Relaxed structures: InOBr

The amount of S in InOBr was varied, by putting it in place of one Br atom in cells of 24 and 12 atoms. In each cell the atoms and the lattice relaxed.

S substituting for Br in InOBr (Pmmn), 12.5% S, spin-polarized, relaxed in r2SCAN+D3(BJ) (VASP):
{"group": "Fmm2", "cell": {"a": 8.12, "b": 14.549, "c": 17.241}, "sites": [["Br", "4a", 0, 0, 0.4214], ["Br", "8c", 0, 0.2488, 0.4211], ["Br", "16e", 0.2462, 0.1254, 0.0792], ["In", "8b", 0.25, 0.25, 0.1931], ["In", "8c", 0, 0.1229, 0.8091], ["In", "8c", 0, 0.1256, 0.3075], ["In", "8d", 0.2496, 0, 0.1917], ["O", "4a", 0, 0, 0.2311], ["O", "4a", 0, 0, 0.728], ["O", "8c", 0, 0.2489, 0.7314], ["O", "16e", 0.2498, 0.1245, 0.2696], ["S", "4a", 0, 0, 0.9166]]}

S substituting for Br in InOBr (Pmmn), 12.5% S, spin-polarized, relaxed in PBE+D3(BJ) (GPAW):
{"group": "Fmm2", "cell": {"a": 8.149, "b": 14.619, "c": 17.233}, "sites": [["Br", "4a", 0, 0, 0.4232], ["Br", "8c", 0, 0.2487, 0.4226], ["Br", "16e", 0.2448, 0.1254, 0.0776], ["In", "8b", 0.25, 0.25, 0.1924], ["In", "8c", 0, 0.1225, 0.8101], ["In", "8c", 0, 0.1257, 0.3082], ["In", "8d", 0.2495, 0, 0.191], ["O", "4a", 0, 0, 0.2315], ["O", "4a", 0, 0, 0.7279], ["O", "8c", 0, 0.2487, 0.7317], ["O", "16e", 0.2497, 0.1246, 0.2693], ["S", "4a", 0, 0, 0.9178]]}

S substituting for Br in InOBr (Pmmn), 25% S, spin-polarized, relaxed in r2SCAN+D3(BJ) (VASP):
12
Lattice="4.0516 0 -3.6367 -4.0516 0 -3.6367 0 8.5759 -3.6367" pbc="T T T"
O 0 8.233 -9.092
In 0.01 0.992 -7.273
Br -2.026 5.604 -7.273
S 2.026 5.704 -7.273
Br 0 2.947 -5.455
In 2.026 7.56 -5.485
O 0 8.233 -5.455
In -2.026 7.56 -5.425
O -2.026 0.304 -3.637
O 2.026 0.377 -3.637
In -0.01 0.992 -3.637
Br 0 2.947 -1.818

S substituting for Br in InOBr (Pmmn), 25% S, spin-polarized, relaxed in PBE+D3(BJ) (GPAW):
12
Lattice="4.0625 0 -3.6562 -4.0625 0 -3.6562 0 8.5248 -3.6562" pbc="T T T"
O 0 8.189 -9.141
In 0.012 1.002 -7.312
Br -2.031 5.529 -7.312
S 2.031 5.636 -7.312
Br 0 2.974 -5.484
In 2.031 7.491 -5.521
O 0 8.189 -5.484
In -2.031 7.491 -5.447
O -2.031 0.294 -3.656
O 2.031 0.378 -3.656
In -0.012 1.002 -3.656
Br 0 2.974 -1.828
